Relaxed structures: Ga4P3Sb

In Ga4P3Sb, one P atom in 12 (site 2 of 2) was replaced by N, Si or S. All runs used one cell of 32 atoms, in which the atoms and the lattice relaxed.

Ga4P3Sb (I-42m), relaxed in r2SCAN+rVV10:
{"group": "I-42m", "cell": {"a": 5.607, "c": 11.159}, "sites": [["Ga", "8i", 0.2323, 0.2323, 0.8686], ["P", "2a", 0, 0, 0], ["P", "4d", 0, 0.5, 0.25], ["Sb", "2b", 0, 0, 0.5]]}

Ga4P3Sb (I-42m), relaxed in PBE0:
{"group": "I-42m", "cell": {"a": 5.627, "c": 11.226}, "sites": [["Ga", "8i", 0.2326, 0.2326, 0.8687], ["P", "2a", 0, 0, 0], ["P", "4d", 0, 0.5, 0.25], ["Sb", "2b", 0, 0, 0.5]]}

N substituting for P (site 2 of 2) in Ga4P3Sb (I-42m), 1 in 12, relaxed in r2SCAN:
{"group": "I-4m2", "cell": {"a": 7.882, "c": 22.024}, "sites": [["Ga", "8i", 0, 0.2046, 0.9432], ["Ga", "8i", 0, 0.2351, 0.4341], ["Ga", "8i", 0, 0.2641, 0.1855], ["Ga", "8i", 0, 0.2755, 0.6799], ["N", "2a", 0, 0, 0], ["P", "2b", 0, 0, 0.5], ["P", "2c", 0, 0.5, 0.25], ["P", "2d", 0, 0.5, 0.75], ["P", "16j", 0.2431, 0.2432, 0.8779], ["Sb", "4e", 0, 0, 0.2557], ["Sb", "4f", 0, 0.5, 0.5012]]}

N substituting for P (site 2 of 2) in Ga4P3Sb (I-42m), 1 in 12, relaxed in PBEsol:
{"group": "I-4m2", "cell": {"a": 7.865, "c": 21.922}, "sites": [["Ga", "8i", 0, 0.2037, 0.9433], ["Ga", "8i", 0, 0.2351, 0.434], ["Ga", "8i", 0, 0.2639, 0.1856], ["Ga", "8i", 0, 0.2764, 0.6795], ["N", "2a", 0, 0, 0], ["P", "2b", 0, 0, 0.5], ["P", "2c", 0, 0.5, 0.25], ["P", "2d", 0, 0.5, 0.75], ["P", "16j", 0.2427, 0.2429, 0.878], ["Sb", "4e", 0, 0, 0.2563], ["Sb", "4f", 0, 0.5, 0.5016]]}

N substituting for P (site 2 of 2) in Ga4P3Sb (I-42m), 1 in 12, relaxed in r2SCAN+rVV10:
{"group": "I-4m2", "cell": {"a": 7.858, "c": 21.945}, "sites": [["Ga", "8i", 0, 0.2043, 0.9433], ["Ga", "8i", 0, 0.2351, 0.434], ["Ga", "8i", 0, 0.264, 0.1856], ["Ga", "8i", 0, 0.2759, 0.6798], ["N", "2a", 0, 0, 0], ["P", "2b", 0, 0, 0.5], ["P", "2c", 0, 0.5, 0.25], ["P", "2d", 0, 0.5, 0.75], ["P", "16j", 0.2429, 0.2431, 0.878], ["Sb", "4e", 0, 0, 0.2559], ["Sb", "4f", 0, 0.5, 0.5013]]}

N substituting for P (site 2 of 2) in Ga4P3Sb (I-42m), 1 in 12, relaxed in PBE0:
{"group": "I-4m2", "cell": {"a": 7.882, "c": 22.072}, "sites": [["Ga", "8i", 0, 0.2045, 0.9434], ["Ga", "8i", 0, 0.2352, 0.434], ["Ga", "8i", 0, 0.2637, 0.1856], ["Ga", "8i", 0, 0.2755, 0.6798], ["N", "2a", 0, 0, 0], ["P", "2b", 0, 0, 0.5], ["P", "2c", 0, 0.5, 0.25], ["P", "2d", 0, 0.5, 0.75], ["P", "16j", 0.2428, 0.2431, 0.878], ["Sb", "4e", 0, 0, 0.2559], ["Sb", "4f", 0, 0.5, 0.5011]]}

N substituting for P (site 2 of 2) in Ga4P3Sb (I-42m), 1 in 12, relaxed in HSE06:
{"group": "I-4m2", "cell": {"a": 7.89, "c": 22.084}, "sites": [["Ga", "8i", 0, 0.2044, 0.9435], ["Ga", "8i", 0, 0.2352, 0.434], ["Ga", "8i", 0, 0.2637, 0.1856], ["Ga", "8i", 0, 0.2755, 0.6798], ["N", "2a", 0, 0, 0], ["P", "2b", 0, 0, 0.5], ["P", "2c", 0, 0.5, 0.25], ["P", "2d", 0, 0.5, 0.75], ["P", "16j", 0.2428, 0.243, 0.878], ["Sb", "4e", 0, 0, 0.2559], ["Sb", "4f", 0, 0.5, 0.5011]]}

Si substituting for P (site 2 of 2) in Ga4P3Sb (I-42m), 1 in 12, spin-polarized, relaxed in r2SCAN:
{"group": "I-4m2", "cell": {"a": 7.922, "c": 22.685}, "sites": [["Ga", "8i", 0, 0.2306, 0.9316], ["Ga", "8i", 0, 0.2323, 0.4346], ["Ga", "8i", 0, 0.2648, 0.6857], ["Ga", "8i", 0, 0.2694, 0.1838], ["P", "2b", 0, 0, 0.5], ["P", "2c", 0, 0.5, 0.25], ["P", "2d", 0, 0.5, 0.75], ["P", "16j", 0.2476, 0.248, 0.6258], ["Sb", "4e", 0, 0, 0.2479], ["Sb", "4f", 0, 0.5, 0.5007], ["Si", "2a", 0, 0, 0]]}

Si substituting for P (site 2 of 2) in Ga4P3Sb (I-42m), 1 in 12, spin-polarized, relaxed in PBEsol:
{"group": "I-4m2", "cell": {"a": 7.899, "c": 22.617}, "sites": [["Ga", "8i", 0, 0.2303, 0.9314], ["Ga", "8i", 0, 0.2322, 0.4347], ["Ga", "8i", 0, 0.2648, 0.6858], ["Ga", "8i", 0, 0.27, 0.1836], ["P", "2b", 0, 0, 0.5], ["P", "2c", 0, 0.5, 0.25], ["P", "2d", 0, 0.5, 0.75], ["P", "16j", 0.2475, 0.2478, 0.6258], ["Sb", "4e", 0, 0, 0.2476], ["Sb", "4f", 0, 0.5, 0.5009], ["Si", "2a", 0, 0, 0]]}

Si substituting for P (site 2 of 2) in Ga4P3Sb (I-42m), 1 in 12, spin-polarized, relaxed in r2SCAN+rVV10:
{"group": "I-4m2", "cell": {"a": 7.895, "c": 22.616}, "sites": [["Ga", "8i", 0, 0.2305, 0.9315], ["Ga", "8i", 0, 0.2322, 0.4347], ["Ga", "8i", 0, 0.2648, 0.6858], ["Ga", "8i", 0, 0.2697, 0.1837], ["P", "2b", 0, 0, 0.5], ["P", "2c", 0, 0.5, 0.25], ["P", "2d", 0, 0.5, 0.75], ["P", "16j", 0.2476, 0.2479, 0.6258], ["Sb", "4e", 0, 0, 0.2478], ["Sb", "4f", 0, 0.5, 0.5008], ["Si", "2a", 0, 0, 0]]}

S substituting for P (site 2 of 2) in Ga4P3Sb (I-42m), 1 in 12, relaxed in r2SCAN:
{"group": "I-4m2", "cell": {"a": 7.992, "c": 22.346}, "sites": [["Ga", "8i", 0, 0.2304, 0.4341], ["Ga", "8i", 0, 0.2402, 0.9314], ["Ga", "8i", 0, 0.2677, 0.1848], ["Ga", "8i", 0, 0.2687, 0.6842], ["P", "2b", 0, 0, 0.5], ["P", "2c", 0, 0.5, 0.25], ["P", "2d", 0, 0.5, 0.75], ["P", "16j", 0.2485, 0.2508, 0.3746], ["S", "2a", 0, 0, 0], ["Sb", "4e", 0, 0, 0.2504], ["Sb", "4f", 0, 0.5, 0.0012]]}

S substituting for P (site 2 of 2) in Ga4P3Sb (I-42m), 1 in 12, relaxed in PBEsol:
{"group": "I-4m2", "cell": {"a": 7.968, "c": 22.309}, "sites": [["Ga", "8i", 0, 0.2303, 0.434], ["Ga", "8i", 0, 0.2393, 0.9314], ["Ga", "8i", 0, 0.268, 0.1848], ["Ga", "8i", 0, 0.2689, 0.6841], ["P", "2b", 0, 0, 0.5], ["P", "2c", 0, 0.5, 0.25], ["P", "2d", 0, 0.5, 0.75], ["P", "16j", 0.2482, 0.2508, 0.3746], ["S", "2a", 0, 0, 0], ["Sb", "4e", 0, 0, 0.2504], ["Sb", "4f", 0, 0.5, 0.0011]]}

S substituting for P (site 2 of 2) in Ga4P3Sb (I-42m), 1 in 12, relaxed in r2SCAN+rVV10:
{"group": "I-4m2", "cell": {"a": 7.969, "c": 22.233}, "sites": [["Ga", "8i", 0, 0.2303, 0.434], ["Ga", "8i", 0, 0.2399, 0.9314], ["Ga", "8i", 0, 0.2678, 0.1848], ["Ga", "8i", 0, 0.269, 0.6841], ["P", "2b", 0, 0, 0.5], ["P", "2c", 0, 0.5, 0.25], ["P", "2d", 0, 0.5, 0.75], ["P", "16j", 0.2485, 0.251, 0.3747], ["S", "2a", 0, 0, 0], ["Sb", "4e", 0, 0, 0.2506], ["Sb", "4f", 0, 0.5, 0.0012]]}

S substituting for P (site 2 of 2) in Ga4P3Sb (I-42m), 1 in 12, relaxed in HSE06:
{"group": "I-4m2", "cell": {"a": 7.975, "c": 22.549}, "sites": [["Ga", "8i", 0, 0.231, 0.4344], ["Ga", "8i", 0, 0.2394, 0.9309], ["Ga", "8i", 0, 0.2675, 0.6845], ["Ga", "8i", 0, 0.2681, 0.1846], ["P", "2b", 0, 0, 0.5], ["P", "2c", 0, 0.5, 0.25], ["P", "2d", 0, 0.5, 0.75], ["P", "16j", 0.2477, 0.2503, 0.3746], ["S", "2a", 0, 0, 0], ["Sb", "4e", 0, 0, 0.2497], ["Sb", "4f", 0, 0.5, 0.0004]]}
